Computed properties of WTa2NbRu4 (Cmmm)

This crystal was built from TiTa2NbRu4 (Cmmm; itself made from TaRu by substitution) by replacing Ti by W.

VASP relaxed the cell in PBE, with PBE PAW potentials (Nb_sv, Ru_pv, Ta_pv, W_sv), a 450 eV cutoff, Gaussian smearing of 0.1 eV. A copy was also relaxed with the machine-learned potential PET-OMat-S.

Computing times, on virtual CPUs of a shared server
Method | k-points | One run
PBE (VASP) | 8×8×9 | 4 min on 4 CPUs
r2SCAN (VASP) | 8×8×9 | 7.1 min on 6 CPUs
PET-OMat-S | n/a | under 1 s on 1 CPU
One run is the wall time to compute the 8-atom cell from scratch, at fixed geometry with those k-points, plus any analysis of its bands, orbitals and charges, which differs between methods.

A machine-learned potential finds that this structure, once disturbed, distorts and gains at least 32 meV per atom. The density of states is a broadened average over interpolated bands, and can be 20% or more from the value at the Fermi level itself.

The crystal is orthorhombic (Cmmm). Its primitive cell in fractional coordinates:
a, b, c = 5.447, 5.447, 4.319 Å; α, β, γ = 90°, 90°, 100.12°
W 0 0 0.5
Nb 0.5 0.5 0.5
Ru 0.2149 0.2149 0
Ru 0.7851 0.7851 0
Ru 0.5 0 0.5
Ru 0 0.5 0.5
Ta 0.7238 0.2762 0
Ta 0.2762 0.7238 0

Property | Method and value
Formation energy (eV/atom) | PBE gives −0.166, PET-OMat-S gives −0.151
Volume per atom (Å³) | PBE gives 15.77, PET-OMat-S gives 15.80
Bulk modulus (GPa) | PET-OMat-S gives 249
Density of states at E_F (states/eV per atom) | PBE gives 0.89

It has no band gap in PBE, and the states at the Fermi level are mainly Ru d and Ta d.

At 0 K, PET-OMat-S finds it unstable, with imaginary vibration at the zone centre (down to 119i cm⁻¹).